Relaxed structures: Bi3Sb3S4Te5

In Bi3Sb3S4Te5, one Bi atom in 6 (next to 3 S and 3 Te) was replaced by Mg, Si or Pb. All runs used one cell of 30 atoms, in which the atoms and the lattice relaxed.

Bi3Sb3S4Te5 (P1), relaxed in rVV10 (our DFT code):
30
Lattice="-0.0002 -8.5463 -0.0033 9.9722 -2.1362 0.1416 1.3683 2.1409 10.983" pbc="T T T"
Te 9.895 -6.409 0.171
Te 9.895 -2.136 0.172
Te 3.984 -6.407 0.825
Te 3.984 -2.134 0.827
Bi 7.939 -8.542 1.612
Bi 7.939 -4.268 1.614
Sb 2.426 -8.546 2.267
Sb 2.426 -4.273 2.269
S 6.732 -6.409 3.037
S 6.732 -2.136 3.039
Te 10.275 -8.543 3.795
Te 10.275 -4.27 3.796
S 4.023 -4.269 4.347
S 4.023 0.005 4.348
Bi 8.388 -6.41 5.29
Bi 8.388 -2.137 5.291
Bi 2.79 -6.415 5.768
Bi 2.79 -2.142 5.77
S 7.25 -8.547 6.797
S 7.25 -4.274 6.798
Te 10.874 -6.402 7.459
Te 10.874 -2.129 7.46
Te 4.847 -6.405 8.112
Te 4.847 -2.132 8.114
Sb 8.899 -4.284 8.922
Sb 8.899 -0.011 8.924
Sb 3.289 -4.266 9.551
Sb 3.29 0.007 9.553
S 7.714 -6.396 10.167
S 7.714 -2.122 10.168

Bi3Sb3S4Te5 (P1), relaxed in r2SCAN+D3(BJ) (VASP):
30
Lattice="-0.0017 -8.3599 -0.0023 10.0559 -2.0879 0.116 1.3551 2.0932 10.7465" pbc="T T T"
Te 10 -6.269 0.134
Te 10 -2.089 0.135
Te 3.911 -6.273 0.805
Te 3.912 -2.093 0.806
Bi 8.06 -8.359 1.539
Bi 8.061 -4.179 1.54
Sb 2.363 -8.362 2.211
Sb 2.364 -4.182 2.212
S 6.891 -6.27 2.951
S 6.892 -2.09 2.952
Te 10.371 -8.357 3.686
Te 10.372 -4.177 3.687
S 3.941 -4.18 4.235
S 3.942 0 4.237
Bi 8.519 -6.266 5.168
Bi 8.52 -2.086 5.169
Bi 2.731 -6.262 5.652
Bi 2.732 -2.082 5.654
S 7.392 -8.353 6.655
S 7.392 -4.173 6.656
Te 10.949 -6.267 7.291
Te 10.95 -2.088 7.292
Te 4.776 -6.267 7.945
Te 4.777 -2.087 7.946
Sb 8.997 -4.163 8.708
Sb 8.998 0.017 8.709
Sb 3.229 -4.179 9.354
Sb 3.23 0.001 9.355
S 7.841 -6.27 9.911
S 7.841 -2.09 9.912

Bi3Sb3S4Te5 (P1), relaxed in HSE06+D3(BJ) (our DFT code):
30
Lattice="-0.0012 -8.2389 -0.0004 9.6737 -2.0584 0.1268 1.3162 2.0604 10.5855" pbc="T T T"
Te 9.602 -6.178 0.146
Te 9.603 -2.058 0.146
Te 3.872 -6.18 0.786
Te 3.873 -2.06 0.786
Bi 7.702 -8.238 1.543
Bi 7.702 -4.118 1.543
Sb 2.339 -8.239 2.177
Sb 2.34 -4.119 2.177
S 6.52 -6.177 2.932
S 6.521 -2.057 2.932
Te 9.985 -8.237 3.63
Te 9.986 -4.118 3.63
S 3.901 -4.119 4.182
S 3.901 0 4.182
Bi 8.156 -6.177 5.101
Bi 8.156 -2.057 5.101
Bi 2.69 -6.179 5.572
Bi 2.69 -2.06 5.573
S 7.012 -8.236 6.545
S 7.013 -4.117 6.545
Te 10.535 -6.177 7.202
Te 10.535 -2.058 7.202
Te 4.695 -6.179 7.836
Te 4.696 -2.06 7.836
Sb 8.624 -4.117 8.589
Sb 8.624 0.003 8.589
Sb 3.17 -4.12 9.223
Sb 3.171 -0.001 9.223
S 7.461 -6.177 9.772
S 7.462 -2.058 9.772

Mg substituting for Bi (next to 3 S and 3 Te) in Bi3Sb3S4Te5 (P1), 1 in 6, relaxed in rVV10 (our DFT code):
30
Lattice="-0.0325 -8.4387 0.0164 9.9201 -2.0722 0.1201 1.3414 2.0935 10.9407" pbc="T T T"
Te 9.787 -10.439 0.176
Te 9.797 -6.354 0.156
Te 3.999 -6.352 0.815
Te 3.949 -2.129 0.788
Bi 7.909 -4.189 1.623
Mg 7.547 -8.396 1.709
Sb 2.413 -8.451 2.299
Sb 2.423 -4.23 2.278
S 6.723 -6.36 2.93
S 6.732 -1.981 2.925
Te 10.182 -8.413 3.663
Te 10.268 -4.19 3.746
S 4.007 -4.254 4.31
S 4.032 -0.013 4.307
Bi 8.257 -6.307 5.248
Bi 8.254 -2.025 5.221
Bi 2.685 -6.347 5.704
Bi 2.784 -2.131 5.774
S 7.09 -8.375 6.696
S 7.123 -4.174 6.69
Te 10.785 -6.301 7.407
Te 10.795 -2.103 7.397
Te 4.766 -6.395 8.088
Te 4.823 -2.099 8.103
Sb 8.899 -4.194 8.947
Sb 8.935 0.063 9
Sb 3.314 -4.245 9.507
Sb 3.104 -0.013 9.591
S 7.669 -2.073 10.159
S 7.788 -6.32 10.328

Mg substituting for Bi (next to 3 S and 3 Te) in Bi3Sb3S4Te5 (P1), 1 in 6, relaxed in r2SCAN+D3(BJ) (VASP):
30
Lattice="-0.0248 -8.2614 0.0042 9.9601 -2.0377 0.0959 1.3243 2.0637 10.6865" pbc="T T T"
Te 9.842 -10.224 0.142
Te 9.883 -6.229 0.134
Te 3.932 -6.205 0.781
Te 3.876 -2.074 0.778
Bi 7.968 -4.117 1.541
Mg 7.743 -8.24 1.588
Sb 2.37 -8.265 2.212
Sb 2.348 -4.136 2.196
S 6.845 -6.253 2.828
S 6.847 -1.951 2.838
Te 10.23 -8.235 3.569
Te 10.319 -4.096 3.629
S 3.933 -4.153 4.195
S 3.962 0.008 4.189
Bi 8.364 -6.2 5.085
Bi 8.35 -1.986 5.073
Bi 2.667 -6.207 5.566
Bi 2.715 -2.081 5.645
S 7.206 -8.21 6.544
S 7.255 -4.101 6.594
Te 10.826 -6.157 7.232
Te 10.833 -2.049 7.226
Te 4.7 -6.239 7.912
Te 4.731 -2.037 7.942
Sb 8.921 -4.124 8.654
Sb 8.944 0.049 8.751
Sb 3.218 -4.146 9.298
Sb 3.037 -0.002 9.357
S 7.724 -1.99 9.886
S 7.851 -6.188 10.022

Mg substituting for Bi (next to 3 S and 3 Te) in Bi3Sb3S4Te5 (P1), 1 in 6, relaxed in HSE06+D3(BJ) (our DFT code):
30
Lattice="-0.0037 -8.1063 0.0004 9.6565 -2.0232 0.0922 1.2765 2.0266 10.524" pbc="T T T"
Te 9.561 -10.06 0.147
Te 9.555 -6.153 0.146
Te 3.855 -2.026 0.744
Te 3.91 -6.084 0.751
Bi 7.677 -4.06 1.526
Mg 7.542 -8.097 1.554
Sb 2.357 -8.102 2.161
Sb 2.348 -4.059 2.154
S 6.549 -6.164 2.799
S 6.552 -1.929 2.794
Te 9.948 -8.106 3.492
Te 10.006 -4.046 3.558
S 3.909 -4.061 4.124
S 3.919 0.008 4.13
Bi 8.078 -6.099 5.005
Bi 8.06 -1.991 4.999
Bi 2.629 -6.085 5.493
Bi 2.689 -2.026 5.544
S 6.928 -8.088 6.464
S 6.941 -4.058 6.458
Te 10.496 -6.069 7.119
Te 10.489 -2.028 7.112
Te 4.633 -6.119 7.801
Te 4.662 -1.996 7.812
Sb 8.617 -4.073 8.557
Sb 8.64 0.027 8.598
Sb 3.145 -4.062 9.156
Sb 2.989 0.002 9.213
S 7.408 -2.007 9.727
S 7.54 -6.082 9.865

Si substituting for Bi (next to 3 S and 3 Te) in Bi3Sb3S4Te5 (P1), 1 in 6, relaxed in rVV10 (our DFT code):
30
Lattice="0.0412 -8.627 -0.1281 10.0651 -2.2043 0.0964 1.3552 2.3169 10.9783" pbc="T T T"
Te 9.629 -6.961 0.303
Te 3.972 -6.384 0.779
Te 4.054 -2.132 0.867
Si 7.456 -8.197 1.372
Bi 8.22 -4.422 1.351
Sb 2.422 -8.563 2.189
Sb 2.469 -4.228 2.233
S 7.303 -1.463 2.454
S 6.787 -6.639 2.699
Te 10.511 -8.66 3.636
Te 10.334 -4.332 3.697
S 4.019 -4.271 4.248
S 3.972 0.092 4.411
Bi 8.592 -2.084 5.212
Bi 8.591 -6.448 5.284
Bi 2.709 -6.362 5.599
Bi 2.838 -2.046 5.773
S 7.349 -4.399 6.624
S 7.379 -0.06 6.779
Te 10.916 -6.462 7.358
Te 10.852 -2.155 7.417
Te 4.96 -2.089 7.952
Te 4.959 -6.416 8.095
Sb 8.933 -4.326 8.87
Sb 8.936 -0.123 8.877
Sb 3.538 -4.183 9.394
Sb 3.344 0.242 9.685
S 7.804 -2.181 10.032
S 7.713 -6.129 10.475
Te 1.429 2.196 10.918

Si substituting for Bi (next to 3 S and 3 Te) in Bi3Sb3S4Te5 (P1), 1 in 6, relaxed in r2SCAN+D3(BJ) (VASP):
30
Lattice="0.0506 -8.4684 -0.1637 10.1825 -2.173 0.0477 1.3279 2.321 10.782" pbc="T T T"
Te 9.741 -6.842 0.231
Te 3.951 -6.255 0.737
Te 4.006 -2.062 0.855
Bi 8.365 -4.387 1.248
Si 7.581 -7.998 1.26
Sb 2.4 -8.381 2.117
Sb 2.436 -4.13 2.17
S 7.488 -1.404 2.339
S 6.945 -6.469 2.587
Te 10.645 -8.485 3.485
Te 10.471 -4.262 3.539
S 3.931 -4.188 4.126
S 3.887 0.122 4.32
Bi 8.775 -2.03 5.058
Bi 8.773 -6.305 5.161
Bi 2.645 -6.218 5.478
Bi 2.734 -1.972 5.703
S 7.53 -4.337 6.487
S 7.558 -0.09 6.597
Te 11.039 -6.339 7.177
Te 10.972 -2.104 7.238
Te 4.908 -2.038 7.751
Te 4.902 -6.274 7.931
Sb 9.046 -4.25 8.654
Sb 9.006 -0.148 8.669
Sb 3.547 -4.069 9.198
Sb 3.282 0.314 9.541
S 7.93 -2.162 9.755
S 7.787 -5.882 10.217
Te 1.423 2.195 10.702

Si substituting for Bi (next to 3 S and 3 Te) in Bi3Sb3S4Te5 (P1), 1 in 6, relaxed in HSE06+D3(BJ) (our DFT code):
30
Lattice="0.0352 -8.3178 -0.13 9.7546 -2.1195 0.0809 1.3036 2.2429 10.584" pbc="T T T"
Te 9.364 -6.671 0.28
Te 3.869 -6.15 0.733
Te 3.919 -2.048 0.814
Si 7.266 -7.855 1.294
Bi 7.946 -4.232 1.286
Sb 2.38 -8.268 2.099
Sb 2.377 -4.086 2.152
S 7.084 -1.409 2.359
S 6.577 -6.36 2.625
Te 10.177 -8.335 3.458
Te 10.055 -4.177 3.525
S 3.916 -4.145 4.069
S 3.873 0.086 4.245
Bi 8.321 -2 4.981
Bi 8.356 -6.223 5.069
Bi 2.619 -6.125 5.39
Bi 2.69 -1.957 5.603
S 7.119 -4.262 6.422
S 7.14 -0.07 6.491
Te 10.583 -6.234 7.104
Te 10.536 -2.064 7.14
Te 4.786 -2 7.69
Te 4.761 -6.21 7.83
Sb 8.655 -4.175 8.515
Sb 8.625 -0.127 8.545
Sb 3.402 -4.028 9.068
Sb 3.129 0.243 9.367
S 7.529 -2.111 9.64
S 7.462 -5.86 10.051
Te 1.341 2.175 10.533

Pb substituting for Bi (next to 3 S and 3 Te) in Bi3Sb3S4Te5 (P1), 1 in 6, relaxed in rVV10 (our DFT code):
30
Lattice="-0.0369 -8.4961 0.0309 9.9924 -2.0823 0.1817 1.4169 2.0903 10.9822" pbc="T T T"
Te 9.947 -6.336 0.219
Te 9.962 -2.077 0.202
Te 3.991 -6.406 0.824
Te 3.981 -2.167 0.787
Pb 7.773 -8.439 1.738
Bi 7.915 -4.194 1.752
Sb 2.458 -8.515 2.286
Sb 2.436 -4.274 2.283
S 6.689 -6.2 3.209
S 6.697 -2.188 3.198
Te 10.329 -8.484 3.826
Te 10.346 -4.228 3.828
S 4.029 -4.283 4.347
S 4.091 -0.04 4.317
Bi 8.418 -6.307 5.338
Bi 8.418 -2.076 5.333
Bi 2.769 -6.403 5.772
Bi 2.865 -2.142 5.771
S 7.248 -8.444 6.843
S 7.27 -4.187 6.855
Te 0.947 -4.281 7.339
Te 0.968 -0.038 7.314
Te 4.829 -6.438 8.126
Te 4.88 -2.159 8.133
Sb 8.949 -8.422 8.982
Sb 8.944 -4.213 8.995
Sb 3.304 -4.288 9.562
Sb 3.201 -0.028 9.591
S 7.719 -6.351 10.118
S 7.769 -2.134 10.248

Pb substituting for Bi (next to 3 S and 3 Te) in Bi3Sb3S4Te5 (P1), 1 in 6, relaxed in r2SCAN+D3(BJ) (VASP):
30
Lattice="-0.0126 -8.3348 0.0083 10.0613 -2.0713 0.1438 1.3884 2.0751 10.7431" pbc="T T T"
Te -0.007 -8.331 0.026
Te 10.056 -6.252 0.17
Te 3.923 -6.277 0.805
Te 3.908 -2.108 0.762
Pb 7.897 -8.328 1.635
Bi 8.024 -4.175 1.636
Sb 2.383 -8.345 2.191
Sb 2.39 -4.181 2.221
S 6.841 -6.114 3.101
S 6.85 -2.199 3.098
Te 10.423 -8.325 3.688
Te 10.43 -4.163 3.709
S 3.968 -4.172 4.228
S 4.003 -0.034 4.202
Bi 8.545 -6.202 5.175
Bi 8.546 -2.08 5.181
Bi 2.839 -2.039 5.616
Bi 2.72 -6.242 5.655
S 7.419 -8.3 6.669
S 7.4 -4.121 6.687
Te 0.94 -4.199 7.186
Te 0.965 -0.017 7.17
Te 4.772 -6.287 7.954
Te 4.809 -2.086 7.963
Sb 9.055 -8.202 8.676
Sb 8.993 -4.114 8.767
Sb 3.249 -4.199 9.348
Sb 3.143 -0.023 9.378
S 7.823 -6.222 9.802
S 7.844 -2.207 10

Pb substituting for Bi (next to 3 S and 3 Te) in Bi3Sb3S4Te5 (P1), 1 in 6, relaxed in HSE06+D3(BJ) (our DFT code):
30
Lattice="-0.0028 -8.1708 0.0016 9.7141 -2.0409 0.1347 1.3314 2.0415 10.5872" pbc="T T T"
Te 9.676 -10.197 0.158
Te 9.683 -6.141 0.16
Te 3.884 -2.048 0.744
Te 3.911 -6.126 0.759
Pb 7.584 -8.167 1.6
Bi 7.721 -4.085 1.628
Sb 2.386 -8.17 2.156
Sb 2.357 -4.089 2.164
S 6.511 -6.008 3.061
S 6.506 -2.157 3.059
Te 10.072 -8.172 3.599
Te 10.083 -4.08 3.619
S 3.949 0.001 4.144
S 3.907 -4.09 4.164
Bi 8.21 -6.12 5.105
Bi 8.192 -2.045 5.106
Bi 2.682 -6.135 5.543
Bi 2.748 -2.041 5.571
S 7.045 -8.172 6.539
S 7.061 -4.078 6.567
Te 0.912 -4.078 7.083
Te 0.907 -0.008 7.074
Te 4.69 -6.152 7.819
Te 4.723 -2.025 7.847
Sb 8.683 -4.098 8.606
Sb 8.691 0.013 8.603
Sb 3.193 -4.095 9.202
Sb 3.069 0.004 9.248
S 7.47 -6.13 9.671
S 7.511 -2.033 9.801
